Relaxed structures: Li2TaNbO6

One point defect at a time was put into Li2TaNbO6: Nb vacancy; Li-on-Nb antisite; Li interstitial. The perfect cell has 40 atoms. Its lattice was held, and the atoms relaxed.

A neutral Nb vacancy in Li2TaNbO6 (R3), 40-atom cell, spin-polarized, relaxed in LDA (VASP):
{"group": "R3", "cell": {"a": 10.156, "c": 13.688}, "sites": [["Li", "3a", 0, 0, 0.3262], ["Li", "3a", 0, 0, 0.7786], ["Li", "9b", 0.1665, 0.8241, 0.6116], ["Li", "9b", 0.1695, 0.8227, 0.1145], ["Nb", "9b", 0.0019, 0.4981, 0.4959], ["O", "9b", 0.0009, 0.1837, 0.2353], ["O", "9b", 0.0058, 0.6871, 0.2276], ["O", "9b", 0.0126, 0.846, 0.395], ["O", "9b", 0.013, 0.828, 0.7259], ["O", "9b", 0.0167, 0.35, 0.4027], ["O", "9b", 0.0199, 0.1588, 0.8988], ["O", "9b", 0.1233, 0.4405, 0.2227], ["O", "9b", 0.1764, 0.1514, 0.0641], ["Ta", "3a", 0, 0, 0.9992], ["Ta", "9b", 0.0022, 0.5098, 0.9971]]}

A neutral Li-on-Nb antisite in Li2TaNbO6 (R3), 40-atom cell, relaxed in LDA (VASP):
{"group": "R3", "cell": {"a": 10.156, "c": 13.688}, "sites": [["Li", "3a", 0, 0, 0.2975], ["Li", "3a", 0, 0, 0.4955], ["Li", "3a", 0, 0, 0.7824], ["Li", "9b", 0.1658, 0.8322, 0.6099], ["Li", "9b", 0.1746, 0.8232, 0.1139], ["Nb", "9b", 0.1658, 0.3348, 0.8299], ["O", "9b", 0.001, 0.183, 0.2341], ["O", "9b", 0.0051, 0.3198, 0.7356], ["O", "9b", 0.0059, 0.6871, 0.2317], ["O", "9b", 0.0074, 0.8212, 0.732], ["O", "9b", 0.0178, 0.161, 0.8995], ["O", "9b", 0.0179, 0.8558, 0.3919], ["O", "9b", 0.1687, 0.4799, 0.23], ["O", "9b", 0.1737, 0.153, 0.0654], ["Ta", "3a", 0, 0, 0.9978], ["Ta", "9b", 0.1686, 0.3411, 0.3264]]}

A neutral Li interstitial in Li2TaNbO6 (R3), 40-atom cell, relaxed in LDA (VASP):
{"group": "R3", "cell": {"a": 10.156, "c": 13.688}, "sites": [["Li", "3a", 0, 0, 0.1616], ["Li", "3a", 0, 0, 0.3127], ["Li", "3a", 0, 0, 0.7622], ["Li", "9b", 0.0019, 0.5026, 0.2776], ["Li", "9b", 0.1657, 0.832, 0.1094], ["Nb", "3a", 0, 0, 0.5021], ["Nb", "9b", 0.1671, 0.8308, 0.8224], ["O", "9b", 0.0035, 0.6891, 0.2327], ["O", "9b", 0.0038, 0.3189, 0.7322], ["O", "9b", 0.0048, 0.1771, 0.2325], ["O", "9b", 0.0054, 0.8133, 0.731], ["O", "9b", 0.0141, 0.1647, 0.8959], ["O", "9b", 0.0157, 0.8562, 0.4033], ["O", "9b", 0.1646, 0.1435, 0.0665], ["O", "9b", 0.1734, 0.0213, 0.5692], ["Ta", "3a", 0, 0, 0.9774], ["Ta", "9b", 0.0067, 0.5036, 0.993]]}
